Tetragonal CuIr from first principles

This crystal was built from NbIr (P4/mmm) by replacing Nb by Cu.

How was it computed?
PBEsol: plane-wave DFT (VASP), gave the structure
SevenNet-l3i5: machine-learned potential, relaxed for itself

Computing times, on virtual CPUs of a shared server
Method | k-points | One run
PBEsol (VASP) | 12×12×9 | not given
r2SCAN (GPAW) | 12×12×9 | 2.1 min on 2 CPUs
SevenNet-l3i5 | n/a | under 1 s on 1 CPU
One run is the wall time to compute the 2-atom cell from scratch, at fixed geometry with those k-points, plus any analysis of its bands, orbitals and charges, which differs between methods.

The plasma energy is the unscreened one, from the bands' slopes on the Fermi surface, which was sampled on a fine grid of its own, and not on the k-mesh. It is not the plasmon's energy, which is shifted by transitions between bands. Among metals that have been measured, Drude fits to optical data mostly come within 10% of such values for simple and noble metals. They are up to about 40% lower for transition metals and their compounds, and lower still for strongly correlated ones. The mean over directions is a root mean square. Spin-orbit coupling can matter with Ir: in tests on metals with 5d elements, it lowered the plasma energy by 5% typically and 17% at most. The product ρλ of resistivity and mean free path follows from the Fermi surface alone, which was sampled on a fine grid of its own, and not on the k-mesh. It assumes one mean free path λ for all electrons, and gives neither ρ nor λ by itself. The smaller it is, the less resistivity a thin film's or wire's surfaces add. As a guide to real films it is rough: among metals that have been measured, fits to resistivity against thickness match it for some, and are larger for most, at times tenfold. The mean over directions is a harmonic one. Spin-orbit coupling can matter with Ir: in tests on W and Pt, it raised ρλ by 10 to 25%.

Where are the atoms?
The crystal is tetragonal (P4/mmm). Its primitive cell in POSCAR format:
CuIr
1.0
2.6539 0 0
0 2.6539 0
0 0 3.6651
Cu Ir
1 1
Direct
0.5 0.5 0.5
0 0 0

What is known of its stability?
At 0 K, PBEsol finds no imaginary vibration at the zone centre. In PBEsol it is unstable against its elements.

What does the calculation predict?
Property | Method and value
Formation energy (eV/atom) | PBEsol gives 0.280, SevenNet-l3i5 gives 0.282
Volume per atom (Å³) | PBEsol gives 12.91, SevenNet-l3i5 gives 13.58
Drude plasma energy (mean over directions), in eV | PBEsol gives 7.51
Resistivity times mean free path, ρλ (mean over directions), in 10⁻¹⁶ Ω m² | PBEsol gives 4.37

It has no band gap in PBEsol, and the states at the Fermi level are mainly Ir d and Cu d.